Relaxed structures: LaAlGe

Films of LaAlGe with (110) faces were cut to different thicknesses. Each has the bulk's composition, and bare surfaces. The in-plane lattice was held at the bulk's, and all atoms relaxed.

The (110) surface of LaAlGe (I41md), 4.6 Å film, relaxed in PBE (VASP):
9
Lattice="8.0422 -0.0001 0 -2.376 5.7072 0 0 0 16.091" pbc="T T F"
La -0.017 0.193 6.462
Ge -0.029 3.264 6.608
Al 5.553 2.752 6.771
Ge 5.241 0.508 8.046
La 2.731 2.811 8.046
Al 0.505 5.232 8.046
Al 4.677 4.855 9.32
Ge 1.108 0.533 9.483
La -1.063 2.706 9.629

The (110) surface of LaAlGe (I41md), 4.6 Å film, relaxed in PBEsol (SIESTA):
9
Lattice="8.0005 0.0248 0 -2.346 5.6352 0 0 0 16.091" pbc="T T F"
La -0.016 0.193 6.481
Ge -0.011 3.219 6.605
Al 5.52 2.749 6.771
Ge 5.217 0.519 8.046
La 2.726 2.788 8.046
Al 0.52 5.176 8.046
Al 4.667 4.798 9.32
Ge 1.103 0.542 9.486
La -1.047 2.671 9.61

The (110) surface of LaAlGe (I41md), 6.2 Å film, relaxed in PBE (VASP):
12
Lattice="8.0422 -0.0001 0 -2.376 5.7072 0 0 0 17.6365" pbc="T T F"
La 0.042 0.051 6.616
Ge -0.022 3.191 6.578
Al 5.612 2.64 6.677
La 2.811 2.8 7.939
Ge 5.229 0.489 8.029
Al 0.536 5.114 8.051
Ge 1.207 0.489 9.607
Al 4.557 5.113 9.586
La 6.832 2.8 9.697
La 4.063 0.051 11.02
Al 1.591 2.64 10.96
Ge 3.999 3.191 11.059

The (110) surface of LaAlGe (I41md), 6.2 Å film, relaxed in PBEsol (SIESTA):
12
Lattice="8.0005 0.0248 0 -2.346 5.6352 0 0 0 17.6365" pbc="T T F"
La 0.043 0.055 6.64
Ge -0.006 3.14 6.595
Al 5.579 2.637 6.687
Ge 5.202 0.501 8.036
La 2.808 2.777 7.956
Al 0.552 5.058 8.054
Ge 1.202 0.489 9.601
Al 4.552 5.071 9.583
La 6.808 2.789 9.681
Al 1.579 2.624 10.95
La 4.043 0.067 10.996
Ge 3.994 3.152 11.041

The (110) surface of LaAlGe (I41md), 7.7 Å film, relaxed in PBE (VASP):
15
Lattice="8.0422 -0.0001 0 -2.376 5.7072 0 0 0 19.1821" pbc="T T F"
Ge -0.023 3.265 6.537
La -0.035 0.169 6.565
Al 5.556 2.742 6.652
Ge 5.197 0.535 7.936
Al 0.513 5.237 7.951
La 2.764 2.884 8.076
Ge 1.156 0.481 9.591
La -1.15 2.869 9.591
Al 4.506 5.224 9.591
La 1.618 5.637 11.106
Al 1.701 2.381 11.231
Ge 4.041 3.311 11.246
Al 5.861 2.011 12.53
Ge -0.075 3.39 12.645
La -2.281 5.563 12.617

The (110) surface of LaAlGe (I41md), 7.7 Å film, relaxed in PBEsol (SIESTA):
15
Lattice="8.0005 0.0248 0 -2.346 5.6352 0 0 0 19.1821" pbc="T T F"
La -0.034 0.171 6.599
Ge -0.003 3.213 6.56
Al 5.524 2.741 6.676
Ge 5.171 0.549 7.959
Al 0.528 5.171 7.975
La 2.762 2.859 8.103
Ge 1.147 0.477 9.591
La -1.132 2.835 9.591
Al 4.499 5.179 9.591
La 1.629 5.58 11.079
Al 1.696 2.367 11.207
Ge 4.033 3.282 11.223
Al 5.837 1.989 12.506
Ge -0.068 3.369 12.622
La -2.249 5.49 12.583
